Relaxed structures: TiV7Al4C4

The amount of Nb in TiV7Al4C4 was varied, by putting it in place of one V atom (site 7 of 7) in cells of 32 and 16 atoms. In each cell the atoms and the lattice relaxed.

TiV7Al4C4 (Pm), relaxed in PBEsol:
{"group": "Pm", "cell": {"a": 5.005, "b": 2.892, "c": 13.126, "beta": 90.02}, "sites": [["Al", "1a", 0.6707, 0, 0.7554], ["Al", "1a", 0.9997, 0, 0.2485], ["Al", "1b", 0.1615, 0.5, 0.7523], ["Al", "1b", 0.5008, 0.5, 0.2489], ["C", "1a", 0.3302, 0, 0.4957], ["C", "1a", 0.3335, 0, 0.0011], ["C", "1b", 0.8329, 0.5, 0.0012], ["C", "1b", 0.8371, 0.5, 0.4974], ["Ti", "1b", 0.4991, 0.5, 0.5875], ["V", "1a", 0.0003, 0, 0.9177], ["V", "1a", 0.0018, 0, 0.5827], ["V", "1a", 0.6662, 0, 0.0853], ["V", "1a", 0.6671, 0, 0.4129], ["V", "1b", 0.1662, 0.5, 0.4115], ["V", "1b", 0.1668, 0.5, 0.0855], ["V", "1b", 0.4994, 0.5, 0.9164]]}

Nb substituting for V (site 7 of 7) in TiV7Al4C4 (Pm), 7.14% Nb, relaxed in r2SCAN:
32
Lattice="-5.0476 2.9158 0 5.0476 2.9158 0 0 2.9158 -13.2755" pbc="T T T"
V 0.001 2.914 -12.19
V -2.528 4.374 -12.172
V 0.001 5.833 -12.19
Nb 2.519 4.374 -12.086
Al -1.631 5.792 -9.973
Al 3.417 5.871 -9.973
Al 0.82 7.289 -9.989
Al 0.779 4.374 -9.932
Ti -2.533 4.374 -7.774
Ti 2.521 4.374 -7.797
V 0.009 2.914 -7.714
V 0.009 5.833 -7.714
C 1.665 2.919 -6.569
C -0.821 4.374 -6.59
C 4.224 4.374 -6.591
C 1.665 5.828 -6.569
V -1.683 2.915 -5.477
V -4.21 4.374 -5.456
V 0.838 4.374 -5.459
V -1.683 5.833 -5.477
Al -0.006 2.913 -3.314
Al -2.521 4.374 -3.311
Al 2.531 4.374 -3.317
Al -0.006 5.835 -3.314
V 0.833 1.458 -1.168
V -1.681 2.909 -1.164
V 3.366 2.922 -1.164
V 0.84 4.374 -1.179
C -3.381 2.887 -0.07
C 1.666 2.945 -0.07
C -0.811 4.374 -0.07
C -0.844 1.458 -0.027

Nb substituting for V (site 7 of 7) in TiV7Al4C4 (Pm), 7.14% Nb, relaxed in PBEsol:
32
Lattice="-5.0328 2.9066 0.0001 5.0328 2.9066 -0.0001 0.0002 2.9066 -13.1879" pbc="T T T"
V 0.002 2.904 -12.117
V -2.521 4.36 -12.101
V 0.002 5.816 -12.117
Nb 2.513 4.36 -12.013
Al 0.779 4.36 -9.866
Al -1.626 5.775 -9.906
Al 3.406 5.852 -9.906
Al 0.819 7.267 -9.924
V 0.009 2.905 -7.656
Ti -2.526 4.36 -7.718
Ti 2.513 4.36 -7.738
V 0.009 5.815 -7.656
C 1.661 2.91 -6.528
C -0.821 4.36 -6.547
C 4.209 4.36 -6.549
C 1.661 5.81 -6.528
V -1.678 2.906 -5.446
V -4.198 4.36 -5.425
V 0.836 4.36 -5.427
V -1.678 5.814 -5.446
Al -0.006 2.903 -3.291
Al -2.514 4.36 -3.288
Al 2.523 4.36 -3.294
Al -0.006 5.817 -3.291
V 0.83 1.453 -1.153
V -1.676 2.9 -1.15
V 3.357 2.913 -1.151
V 0.838 4.36 -1.169
C -3.371 2.878 -0.068
C 1.662 2.935 -0.068
C -0.81 4.36 -0.069
C -0.841 1.453 -0.027

Nb substituting for V (site 7 of 7) in TiV7Al4C4 (Pm), 14.3% Nb, relaxed in r2SCAN:
16
Lattice="0 -2.9333 0 -5.072 0 0.0014 0.0036 0 -13.3302" pbc="T T T"
V -5.062 0 -12.26
Nb -2.534 -1.467 -12.144
Al -4.29 -1.467 -9.969
Al -1.616 0 -9.963
Ti -2.545 -1.467 -7.8
V -5.064 0 -7.721
C -0.827 -1.467 -6.608
C -3.399 0 -6.585
V -4.229 -1.467 -5.476
V -1.691 0 -5.499
Al -2.527 -1.467 -3.339
Al -0.006 0 -3.341
V -4.231 -1.467 -1.202
V -1.685 0 -1.188
C -0.813 -1.467 -0.08
C -3.411 0 -0.124

Nb substituting for V (site 7 of 7) in TiV7Al4C4 (Pm), 14.3% Nb, relaxed in PBEsol:
16
Lattice="0 -2.9249 0 -5.0567 0 0.0008 0.002 0 -13.2375" pbc="T T T"
V -5.048 0 -12.185
Nb -2.529 -1.462 -12.07
Al -4.277 -1.462 -9.901
Al -1.614 0 -9.894
Ti -2.539 -1.462 -7.74
V -5.05 0 -7.66
C -0.827 -1.462 -6.562
C -3.388 0 -6.542
V -1.686 0 -5.465
V -4.217 -1.462 -5.443
Al -2.52 -1.462 -3.315
Al -0.006 0 -3.317
V -4.219 -1.462 -1.19
V -1.68 0 -1.173
C -0.812 -1.462 -0.078
C -3.4 0 -0.12
